Relaxed structures: Mg2Pd3Sb

The outermost plane of Mg on both faces of a (11-20) film of Mg2Pd3Sb was replaced by Li, Ca or Cd. The film has 24 atoms in its cell. They relaxed, at the in-plane lattice that an earlier step gave it.

A (11-20) film of Mg2Pd3Sb, about 9 Å thick (on the ordered crystal's own axes), relaxed in PBEsol:
24
Lattice="5.5181 0 0 0 7.8463 0 0 0 19.7954" pbc="T T F"
Sb 2.759 3.923 6.387
Mg 4.552 1.318 6.467
Mg 0.966 6.528 6.467
Pd 1.742 1.434 6.729
Pd 0 3.923 6.672
Pd 3.776 6.412 6.729
Pd 0 0 8.689
Sb 2.759 0 8.709
Mg 0.834 2.65 8.845
Pd 3.61 2.668 8.79
Pd 1.908 5.179 8.79
Mg 4.684 5.196 8.845
Pd 1.908 1.255 11.006
Mg 4.684 1.273 10.95
Mg 0.834 6.573 10.95
Pd 3.61 6.591 11.006
Pd 0 3.923 11.107
Sb 2.759 3.923 11.086
Pd 0 0 13.124
Pd 3.776 2.489 13.067
Pd 1.742 5.357 13.067
Mg 0.966 2.605 13.328
Mg 4.552 5.241 13.328
Sb 2.759 0 13.408

A (11-20) film of Mg2Pd3Sb, about 9 Å thick (on the ordered crystal's own axes), relaxed in r2SCAN:
24
Lattice="5.5181 0 0 0 7.8463 0 0 0 19.7954" pbc="T T F"
Sb 2.759 3.923 6.338
Mg 4.552 1.319 6.458
Mg 0.966 6.527 6.458
Pd 0 3.923 6.647
Pd 1.742 1.419 6.697
Pd 3.776 6.427 6.697
Pd 0 0 8.701
Sb 2.759 0 8.702
Mg 0.847 2.647 8.825
Pd 3.627 2.668 8.782
Pd 1.891 5.178 8.782
Mg 4.671 5.2 8.825
Pd 1.891 1.255 11.014
Mg 4.671 1.277 10.971
Mg 0.847 6.57 10.971
Pd 3.627 6.591 11.014
Pd 0 3.923 11.095
Sb 2.759 3.923 11.093
Pd 0 0 13.148
Pd 3.776 2.504 13.098
Pd 1.742 5.342 13.098
Mg 0.966 2.604 13.337
Mg 4.552 5.242 13.337
Sb 2.759 0 13.458

A (11-20) film of Mg2Pd3Sb, about 9 Å thick (on the ordered crystal's own axes), with Li for the outermost Mg, relaxed in PBEsol:
24
Lattice="5.5181 0 0 0 7.8463 0 0 0 20.0178" pbc="T T F"
Sb 2.759 3.923 6.533
Li 4.48 1.372 6.567
Li 1.038 6.474 6.567
Pd 1.677 1.523 6.912
Pd 0 3.923 6.857
Pd 3.841 6.323 6.912
Pd 0 0 8.726
Sb 2.759 0 8.725
Mg 0.817 2.671 9.007
Pd 3.595 2.677 8.954
Pd 1.923 5.17 8.954
Mg 4.702 5.176 9.007
Mg 4.702 1.253 11.011
Mg 0.817 6.594 11.011
Pd 1.923 1.246 11.064
Pd 3.595 6.6 11.064
Pd 0 3.923 11.292
Sb 2.759 3.923 11.293
Pd 3.841 2.4 13.106
Pd 1.677 5.446 13.106
Pd 0 0 13.161
Sb 2.759 0 13.485
Li 1.038 2.551 13.451
Li 4.48 5.295 13.451

A (11-20) film of Mg2Pd3Sb, about 9 Å thick (on the ordered crystal's own axes), with Li for the outermost Mg, relaxed in r2SCAN:
24
Lattice="5.5181 0 0 0 7.8463 0 0 0 20.0178" pbc="T T F"
Li 4.48 1.376 6.54
Sb 2.759 3.923 6.48
Li 1.038 6.47 6.54
Pd 0 3.923 6.835
Pd 1.676 1.51 6.879
Pd 3.842 6.337 6.879
Pd 0 0 8.739
Sb 2.759 0 8.711
Mg 0.829 2.667 8.985
Pd 3.613 2.679 8.954
Pd 1.905 5.167 8.954
Mg 4.689 5.18 8.985
Mg 4.689 1.257 11.033
Mg 0.829 6.59 11.033
Pd 1.905 1.244 11.064
Pd 3.613 6.602 11.064
Pd 0 3.923 11.278
Sb 2.759 3.923 11.307
Pd 3.842 2.414 13.139
Pd 1.676 5.433 13.139
Pd 0 0 13.183
Sb 2.759 0 13.538
Li 1.038 2.547 13.478
Li 4.48 5.299 13.478

A (11-20) film of Mg2Pd3Sb, about 9 Å thick (on the ordered crystal's own axes), with Ca for the outermost Mg, relaxed in PBEsol:
24
Lattice="5.5181 0 0 0 7.8463 0 0 0 20.0178" pbc="T T F"
Ca 4.369 1.311 6.131
Ca 1.149 6.536 6.131
Sb 2.759 3.923 6.533
Pd 1.607 1.547 6.849
Pd 0 3.923 6.85
Pd 3.911 6.299 6.849
Pd 0 0 8.652
Sb 2.759 0 8.752
Pd 3.595 2.658 8.898
Pd 1.923 5.188 8.898
Mg 0.827 2.674 9.054
Mg 4.691 5.173 9.054
Mg 4.691 1.249 10.964
Mg 0.827 6.597 10.964
Pd 1.923 1.265 11.12
Pd 3.595 6.581 11.12
Sb 2.759 3.923 11.266
Pd 0 3.923 11.366
Pd 0 0 13.168
Pd 3.911 2.376 13.168
Pd 1.607 5.47 13.168
Sb 2.759 0 13.485
Ca 1.149 2.613 13.887
Ca 4.369 5.234 13.887

A (11-20) film of Mg2Pd3Sb, about 9 Å thick (on the ordered crystal's own axes), with Ca for the outermost Mg, relaxed in r2SCAN:
24
Lattice="5.5181 0 0 0 7.8463 0 0 0 20.0178" pbc="T T F"
Ca 4.369 1.31 6.074
Ca 1.149 6.536 6.074
Sb 2.759 3.923 6.455
Pd 1.607 1.54 6.816
Pd 0 3.923 6.837
Pd 3.911 6.307 6.816
Pd 0 0 8.657
Sb 2.759 0 8.747
Pd 3.618 2.662 8.874
Pd 1.9 5.184 8.874
Mg 0.847 2.668 9.046
Mg 4.671 5.179 9.046
Mg 4.671 1.256 10.972
Mg 0.847 6.591 10.972
Pd 1.9 1.261 11.144
Pd 3.618 6.585 11.144
Sb 2.759 3.923 11.27
Pd 0 3.923 11.361
Pd 0 0 13.181
Pd 3.911 2.384 13.202
Pd 1.607 5.463 13.202
Sb 2.759 0 13.563
Ca 1.149 2.613 13.943
Ca 4.369 5.233 13.943

A (11-20) film of Mg2Pd3Sb, about 9 Å thick (on the ordered crystal's own axes), with Cd for the outermost Mg, relaxed in PBEsol:
24
Lattice="5.5181 0 0 0 7.8463 0 0 0 20.0178" pbc="T T F"
Cd 4.674 1.257 6.48
Sb 2.759 3.923 6.504
Cd 0.844 6.59 6.48
Pd 0 3.923 6.722
Pd 1.885 1.362 6.8
Pd 3.633 6.484 6.8
Sb 2.759 0 8.906
Mg 0.857 2.625 8.876
Pd 3.639 2.646 8.863
Pd 1.879 5.201 8.863
Mg 4.661 5.221 8.876
Pd 0 0 8.95
Mg 4.661 1.298 11.141
Pd 0 3.923 11.068
Sb 2.759 3.923 11.112
Mg 0.857 6.548 11.141
Pd 1.879 1.277 11.154
Pd 3.639 6.569 11.154
Pd 3.633 2.561 13.217
Pd 1.885 5.286 13.217
Pd 0 0 13.296
Sb 2.759 0 13.514
Cd 0.844 2.666 13.538
Cd 4.674 5.18 13.538

A (11-20) film of Mg2Pd3Sb, about 9 Å thick (on the ordered crystal's own axes), with Cd for the outermost Mg, relaxed in r2SCAN:
24
Lattice="5.5181 0 0 0 7.8463 0 0 0 20.0178" pbc="T T F"
Cd 4.679 1.254 6.421
Cd 0.84 6.592 6.421
Sb 2.759 3.923 6.461
Pd 0 3.923 6.699
Pd 1.889 1.355 6.767
Pd 3.629 6.491 6.767
Pd 3.657 2.642 8.849
Pd 1.861 5.205 8.849
Sb 2.759 0 8.904
Mg 0.872 2.625 8.86
Mg 4.646 5.221 8.86
Pd 0 0 8.962
Pd 0 3.923 11.056
Sb 2.759 3.923 11.114
Pd 1.861 1.281 11.169
Mg 4.646 1.298 11.157
Mg 0.872 6.548 11.157
Pd 3.657 6.565 11.169
Pd 0 0 13.319
Pd 3.629 2.568 13.251
Pd 1.889 5.278 13.251
Sb 2.759 0 13.557
Cd 0.84 2.669 13.597
Cd 4.679 5.177 13.597
